CuIn4AlSe8 (P-42m)

The starting structure is a calculated one, made by putting other elements into a structure from the Materials Project or the Crystallography Open Database and relaxing it with the learned potential PET-OMat.

HSE06: hybrid DFT (our DFT code), gave the structure
PET-MAD-S 1.6: machine-learned potential, relaxed for itself
PBEsol: plane-wave DFT (Quantum ESPRESSO), relaxed for itself
BEEF-vdW: plane-wave DFT (VASP), relaxed for itself

Computing times, on virtual CPUs of a shared AMD EPYC server
Method | k-points | One run
HSE06 (our DFT code) | 4×4×2 | 82 s on 4 CPUs
HSE06 (VASP) | 2×2×1 | not given
PBEsol (Quantum ESPRESSO) | 4×4×2 | not given
r2SCAN (our DFT code) | 4×4×2 | 71 s on 1 CPU
BEEF-vdW (VASP) | 4×4×2 | not given
r2SCAN+rVV10 (VASP) | 4×4×2 | not given
DD-r2SCANH (our DFT code) | 2×2×1 | 71 s on 1 CPU
PET-MAD-S 1.6 | n/a | under 1 s on 1 CPU
One run is the wall time to compute the 14-atom cell from scratch, at fixed geometry with those k-points, plus any analysis of its bands, orbitals and charges, which differs between methods. One run of DD-r2SCANH (our DFT code) leaves out the run for its permittivity. Semilocal runs correct the energies, forces and stresses of HSE06 (VASP) for a coarse k-mesh, and a single run's time leaves them out.

BEEF-vdW is a GGA with nonlocal correlation for dispersion forces, fitted with surface chemistry in mind.

data_CuIn4AlSe8
_symmetry_space_group_name_H-M 'P-42m'
_symmetry_Int_Tables_number 111
_cell_length_a 5.84
_cell_length_b 5.84
_cell_length_c 11.378
_cell_angle_alpha 90
_cell_angle_beta 90
_cell_angle_gamma 90
loop_
_atom_site_label
_atom_site_fract_x
_atom_site_fract_y
_atom_site_fract_z
Al1 0.5 0.5 0.5
Cu1 0 0 0
Se1 0.2475 0.2475 0.3944
Se2 0.2531 0.7469 0.1137
In1 0 0.5 0.2471

Al has 4 Se at 2.41 Å; In has 4 Se at 2.56 to 2.66 Å; Cu has 4 Se at 2.46 Å.

Formation energy (eV/atom): HSE06 gives −0.693, PET-MAD-S 1.6 gives −0.710, PBEsol gives −0.522, BEEF-vdW gives −0.563
Bulk modulus (GPa): PET-MAD-S 1.6 gives 33, BEEF-vdW gives 27
Shear modulus (GPa): PET-MAD-S 1.6 gives 19, BEEF-vdW gives 16

At 0 K, PBEsol finds no imaginary vibration at the zone centre.